TaTiVN3 (P3)

This crystal was modelled from TaNbVN3 (P3; itself made from TaN by substitution) by replacing Nb by Ti.

We optimised the atoms and lattice with plane-wave r2SCAN in our DFT code, keeping the symmetry. For comparison we relaxed it with PBEsol (our DFT code).

Computing times, on virtual CPUs of a shared AMD EPYC server
Method | k-points | One run
r2SCAN (our DFT code) | 7×7×6 | 85 s on 1 CPU
PBEsol (our DFT code) | 7×7×6 | 47 s on 1 CPU
SCAN+rVV10 (VASP) | 7×7×6 | not given
MS2 (VASP) | 7×7×6 | not given
HSE06 (our DFT code) | 7×7×6 | 1.8 min on 6 CPUs
HISS+SOC (our DFT code) | 7×7×6 | 6.1 min on 16 CPUs
PBEsol+DMFT (w2dynamics) | 8×8×6 | not given
One run is the wall time to compute the 12-atom cell from scratch, at fixed geometry with those k-points, plus any analysis of its bands, orbitals and charges, which differs between methods. DMFT's k-points and times are for primitive cells, which can have fewer atoms, and one run covers its bands and all the iterations of its loop.

The resistivity is only the part that phonons cause in a perfect, ordered crystal, by the Boltzmann equation with harmonic phonons and no thermal expansion. In tests, half of 74 compounds measured 1.1 to 2 times r2SCAN's value, or 1.2 to 2.1 times PBEsol's, in part from their defects. A quarter measured more, carbides often several times as much, and a few about a third less than was computed. Spin-orbit coupling is left out, and can matter with Ta: in tests with Ta, W, Re, Ir and Pt, leaving it out put the resistivity 4 to 36% low. The mean over directions is the inverse of the mean conductivity, and is near a polycrystal's value.

Trigonal, P3 (No. 143), with a = 5.058 Å, c = 5.585 Å
N 3d (0.3934, 0.0071, 0.002), 3d (0.3982, 0.0073, 0.499)
V 1c (2/3, 1/3, 0.246), 1c (2/3, 1/3, 0.754)
Ti 1a (0, 0, 0.999), 1b (1/3, 2/3, 0.248)
Ta 1a (0, 0, 0.500), 1b (1/3, 2/3, 0.753)

Method | Formation energy (eV/atom) | Volume per atom (Å³) | Resistivity from phonons at 300 K (mean over directions), in μΩ cm | Bulk modulus (GPa)
r2SCAN | −1.349 | 10.31 | 36.5 | n/a
PBEsol | −1.340 | 10.13 | 27.6 | 288

It has no band gap in r2SCAN, and the states at the Fermi level are mainly V d and Ti d. It has none in HSE06 or HISS+SOC either. Dynamical mean-field theory (PBEsol+DMFT in w2dynamics; U = 4.6 eV and J = 0.57 eV on Ti d; U = 5.8 eV and J = 0.64 eV on V d; a static U of 6 eV on N p) describes the paramagnet at 600 K. Such results depend on U and J, and some true Mott insulators stay metals. The paramagnet is a Fermi liquid. It has a mass enhancement of 1.2 and no large unscreened d moment.

At 0 K, r2SCAN finds no imaginary vibration in a supercell of 96 atoms.